Pr2Ni2Cd (P4/mbm)

The starting structure is Materials Project mp-11990.

Method
VASP relaxed the atoms and the lattice in PBE, with PBE PAW potentials (Ni_pv, Cd, Pr_3), a 520 eV cutoff, Gaussian smearing of 0.1 eV and 4×4×7 k-points along the computed cell's own vectors. The spins are collinear and spin–orbit coupling is left out, so no moment has an orbital part. An atom's moment is the part within a sphere round it, so the atoms' moments needn't add up to the cell's.

Computing times, on virtual CPUs of a shared server
Method | k-points | Work | Runs | Total CPU time
PBE (VASP) | 4×4×7 | 1 cell of 10 atoms, relaxed | 7 | 8.8 h
A total includes any relaxation, mostly from another method's geometry, and further runs for band edges, spin states, other properties or references, whose cells and meshes can differ.

The 4f electrons of Pr are frozen in the core, as in Pr³⁺, so no computed moment includes theirs. By Hund's rules the free ion has 3.2 μB, from spin and orbit together, and a crystal's field can lower that. The PBE formation energy is against the pure elements, each relaxed by the same method, and has no fitted corrections. In a test on known compounds, such values lay typically 0.05 eV per atom from measured enthalpies, and over 0.18 in one case of ten. It doesn't show whether the crystal is stable against other compounds.

Structure
The crystal is tetragonal, P4/mbm (No. 127), with a = 7.517 Å, c = 3.903 Å. These and the sites are of the conventional cell, and the computed one has 10 atoms.

Element | Site | Position | Spin moment in PBE, without the 4f electrons of Pr (μB)
Ni | 4g | 0.1159, 0.3841, 0 | 0.00
Cd | 2a | 0, 0, 0 | 0.00
Pr | 4h | 0.3228, 0.1772, 1/2 | 0.00

Results
Net spin moment of the 10-atom cell, without the 4f electrons of Pr: PBE gives 0.00 μB
Formation energy: PBE gives −0.346 eV/atom
Volume: PBE gives 22.06 Å³ per atom

In PBE the state given has no atom with a moment of 0.1 μB or more, and no gap or one of under 0.1 eV. Its spins started with sizes of 1.5 μB on Ni. The crystal was first relaxed from a start with parallel spins, and two other patterns of signs were then tried at that geometry. Both ended with much the same moments as the first. An order that wasn't tried may lie lower. The relaxation kept the symmetry of the atoms and their starting spins. Any distortions of under 0.02 Å were then averaged out.

Experiment
The measured lattice constant a is 7.5293 Å (Crystallography Open Database entry 7222760, 2005), while PBE gives 7.517 Å. The measured lattice constant c is 3.8095 Å (Crystallography Open Database entry 7222760, 2005), while PBE gives 3.903 Å.